Ni6InPdSn3Sb (Pmm2)

This crystal was built from Ni6In2Sn3Sb (Pmm2; itself made from Ni2InSn by substitution) by replacing 50% of the In by Pd in an ordered pattern.

How was it computed?
The geometry is from r2SCAN (our DFT code, 500 eV cutoff) under symmetry constraints. Values from the hybrid HSE06 (our DFT code) and PBEsol (our DFT code) follow a separate relaxation.

Computing times, on virtual CPUs of a shared AMD EPYC server
Method | k-points | One run
r2SCAN (our DFT code) | 7×6×4 | 3.1 min on 1 CPU
PBEsol (our DFT code) | 7×6×4 | 97 s on 1 CPU
r2SCAN+rVV10 (VASP) | 7×6×4 | not given
HSE06 (our DFT code) | 7×6×4 | 3.9 min on 8 CPUs
PBEsol+DMFT (w2dynamics) | 8×8×4 | not given
One run is the wall time to compute the 12-atom cell from scratch, at fixed geometry with those k-points, plus any analysis of its bands, orbitals and charges, which differs between methods. DMFT's k-points and times are for primitive cells, which can have fewer atoms, and one run covers its bands and all the iterations of its loop.

The properties listed below are for a state with no moment on Ni. HSE06 tends to make a metal's bands too wide and its moments too large, so a GGA is often nearer to measurement. The density of states is a broadened average over interpolated bands, and can be 20% or more from the value at the Fermi level itself.

What does the calculation predict?
Property | r2SCAN | HSE06 | PBEsol
Formation energy (eV/atom) | −0.170 | −0.236 | −0.233
Volume per atom (Å³) | 16.53 | 16.42 | 16.29
Bulk modulus (GPa) | 131 | n/a | 135
Density of states within 0.4 eV of E_F (states/eV per atom) | 0.55 | 0.40 | 0.59

It has no band gap in r2SCAN, and the states at the Fermi level are mainly Ni d. It has none in HSE06 either. VdW-DF2 in the program VASP disagrees on the volume per atom, giving 18.91 Å³. Dynamical mean-field theory (PBEsol+DMFT in w2dynamics; U = 8.5 eV and J = 0.93 eV on Ni d; U = 5.1 eV and J = 0.7 eV on Pd d; a static U of 2 eV on Sb p) describes the paramagnet at 600 K. Such results depend on U and J, and some true Mott insulators stay metals. The paramagnet is a Fermi liquid. It has a mass enhancement of 1.3 and no large unscreened d moment.

What is known of its stability?
At 0 K, PBEsol finds no imaginary vibration at the zone centre. Its r2SCAN energy of mixing from Ni6In2Sn3Sb and Ni6Pd2Sn3Sb in the Pmm2 structure is −12 meV/atom.

Where are the atoms?
The crystal is orthorhombic (Pmm2). Its primitive cell in POSCAR format:
Ni6InPdSn3Sb
1.0
4.3509 0 0
0 5.1331 0
0 0 8.8827
Ni Pd In Sn Sb
6 1 1 3 1
Direct
0 0.5 0.4965
0 0 0.003
0 0.7502 0.2498
0 0.2521 0.7496
0 0.2498 0.2498
0 0.7479 0.7496
0.5 0.5 0.3297
0.5 0 0.8365
0.5 0.5 0.6462
0 0.5 0.001
0 0 0.5002
0.5 0 0.188